Relaxed structures: CoPdNi

Films of CoPdNi with (110) faces were cut to different thicknesses. Each has the bulk's composition, and bare surfaces. The in-plane lattice was held at the bulk's, and all atoms relaxed.

The (110) surface of CoPdNi (I4mm), 3.7 Å film, spin-polarized, relaxed in PBEsol (VASP):
6
Lattice="5.6118 -0.0115 0 -1.1926 3.4703 0 0 0 14.8303" pbc="T T F"
Pd 1.673 0.575 6.417
Ni 4.968 1.707 6.619
Co 2.793 2.9 6.673
Co 3.39 1.165 8.157
Ni 4.372 3.443 8.211
Pd 1.077 2.31 8.413

The (110) surface of CoPdNi (I4mm), 5.5 Å film, spin-polarized, relaxed in PBEsol (VASP):
9
Lattice="5.6118 -0.0115 0 -1.1926 3.4703 0 0 0 16.6606" pbc="T T F"
Pd 1.681 0.578 6.389
Ni 4.893 1.681 6.626
Co 2.868 2.926 6.648
Co 3.359 1.154 8.33
Pd 1.082 2.312 8.33
Ni 4.383 3.446 8.33
Ni 4.893 1.681 10.035
Co 2.868 2.926 10.012
Pd 1.681 0.578 10.272

The (110) surface of CoPdNi (I4mm), 7.3 Å film, spin-polarized, relaxed in PBEsol (VASP):
12
Lattice="5.6118 -0.0115 0 -1.1926 3.4703 0 0 0 18.4909" pbc="T T F"
Pd 1.677 0.576 6.389
Ni 4.905 1.686 6.62
Co 2.87 2.926 6.649
Co 3.392 1.166 8.301
Pd 1.086 2.313 8.291
Ni 4.344 3.433 8.362
Ni 4.94 1.698 10.129
Pd 1.682 0.578 10.2
Co 2.795 2.901 10.19
Co 3.466 1.191 11.842
Ni 4.308 3.421 11.87
Pd 1.081 2.312 12.102

The (110) surface of CoPdNi (I4mm), 9.2 Å film, spin-polarized, relaxed in PBEsol (VASP):
15
Lattice="5.6118 -0.0115 0 -1.1926 3.4703 0 0 0 20.3211" pbc="T T F"
Pd 1.686 0.58 6.378
Ni 4.896 1.683 6.616
Co 2.873 2.927 6.649
Co 3.402 1.169 8.318
Pd 1.081 2.311 8.285
Ni 4.348 3.434 8.362
Pd 1.683 0.578 10.161
Ni 4.905 1.686 10.161
Co 2.819 2.909 10.161
Co 3.402 1.169 12.003
Pd 1.081 2.311 12.037
Ni 4.348 3.434 11.959
Ni 4.896 1.683 13.705
Co 2.873 2.927 13.672
Pd 1.686 0.58 13.943
